Relaxed structures: InGaO3

Biaxial strain was applied to InGaO3 in the (0001) plane. Positive strain is tensile. The atoms and the rest of the lattice relaxed, so that the only stress is the imposed one.

InGaO3 (P63/mmc), -2% biaxial strain in the (0001) plane, relaxed in PBEsol (VASP):
{"group": "P6_3/mmc", "cell": {"a": 3.262, "c": 12.291}, "sites": [["Ga", "2c", "1/3", "2/3", 0.25], ["In", "2a", 0, 0, 0], ["O", "2b", 0, 0, 0.25], ["O", "4f", "1/3", "2/3", 0.0888]]}

InGaO3 (P63/mmc), -1% biaxial strain in the (0001) plane, relaxed in PBEsol (VASP):
{"group": "P6_3/mmc", "cell": {"a": 3.295, "c": 12.179}, "sites": [["Ga", "2c", "1/3", "2/3", 0.25], ["In", "2a", 0, 0, 0], ["O", "2b", 0, 0, 0.25], ["O", "4f", "1/3", "2/3", 0.088]]}

InGaO3 (P63/mmc), +1% biaxial strain in the (0001) plane, relaxed in PBEsol (VASP):
{"group": "P6_3/mmc", "cell": {"a": 3.362, "c": 11.946}, "sites": [["Ga", "2c", "1/3", "2/3", 0.25], ["In", "2a", 0, 0, 0], ["O", "2b", 0, 0, 0.25], ["O", "4f", "1/3", "2/3", 0.0866]]}

InGaO3 (P63/mmc), +2% biaxial strain in the (0001) plane, relaxed in PBEsol (VASP):
{"group": "P6_3/mmc", "cell": {"a": 3.395, "c": 11.827}, "sites": [["Ga", "2c", "1/3", "2/3", 0.25], ["In", "2a", 0, 0, 0], ["O", "2b", 0, 0, 0.25], ["O", "4f", "1/3", "2/3", 0.0858]]}

InGaO3 (P63/mmc), +2% biaxial strain in the (0001) plane, other dimensions held, relaxed in PBEsol (VASP):
{"group": "P6_3/mmc", "cell": {"a": 3.395, "c": 12.063}, "sites": [["Ga", "2c", "1/3", "2/3", 0.25], ["In", "2a", 0, 0, 0], ["O", "2b", 0, 0, 0.25], ["O", "4f", "1/3", "2/3", 0.0865]]}
